Relaxed structures: In2GaAs3

One point defect at a time was put into In2GaAs3: Ga vacancy; As-on-Ga antisite; Ga-on-In antisite (site 2 of 2). The perfect cell has 24 atoms. Its lattice was held, and the atoms relaxed.

A neutral Ga vacancy in In2GaAs3 (P3m1), 24-atom cell, relaxed in PBEsol (VASP):
{"group": "P3m1", "cell": {"a": 8.416, "c": 10.333}, "sites": [["As", "1a", 0, 0, 0.9866], ["As", "1b", "1/3", "2/3", 0.7393], ["As", "1c", "2/3", "1/3", 0.3275], ["As", "3d", 0.0126, 0.5063, 0.9739], ["As", "3d", 0.1697, 0.3394, 0.3368], ["As", "3d", 0.3304, 0.1652, 0.6773], ["Ga", "3d", 0.3408, 0.1704, 0.9176], ["In", "1a", 0, 0, 0.2468], ["In", "1c", "2/3", "1/3", 0.5862], ["In", "3d", 0.0026, 0.5013, 0.2308], ["In", "3d", 0.1778, 0.3557, 0.5958]]}

A neutral As-on-Ga antisite in In2GaAs3 (P3m1), 24-atom cell, relaxed in PBEsol (VASP):
{"group": "P3m1", "cell": {"a": 8.416, "c": 10.333}, "sites": [["As", "1a", 0, 0, 0.6836], ["As", "1a", 0, 0, 0.9249], ["As", "1b", "1/3", "2/3", 0.3345], ["As", "1c", "2/3", "1/3", 0.9898], ["As", "3d", 0.0008, 0.5004, 0.6782], ["As", "3d", 0.1744, 0.3488, 0.9863], ["As", "3d", 0.3309, 0.1654, 0.3345], ["Ga", "3d", 0.5017, 0.0035, 0.9144], ["In", "1b", "1/3", "2/3", 0.5875], ["In", "1c", "2/3", "1/3", 0.2462], ["In", "3d", 0.1673, 0.3345, 0.2421], ["In", "3d", 0.335, 0.1675, 0.589]]}

A neutral Ga-on-In antisite (site 2 of 2) in In2GaAs3 (P3m1), 24-atom cell, relaxed in PBEsol (VASP):
{"group": "P3m1", "cell": {"a": 8.416, "c": 10.333}, "sites": [["As", "1a", 0, 0, 0.0016], ["As", "1b", "1/3", "2/3", 0.6727], ["As", "1c", "2/3", "1/3", 0.3375], ["As", "3d", 0.0007, 0.5004, 0.9875], ["As", "3d", 0.1594, 0.3187, 0.3288], ["As", "3d", 0.3309, 0.1655, 0.6818], ["Ga", "1a", 0, 0, 0.2436], ["Ga", "1b", "1/3", "2/3", 0.9124], ["Ga", "3d", 0.331, 0.1655, 0.9202], ["In", "1c", "2/3", "1/3", 0.5932], ["In", "3d", 0.1651, 0.3302, 0.5845], ["In", "3d", 0.5, 0, 0.2435]]}
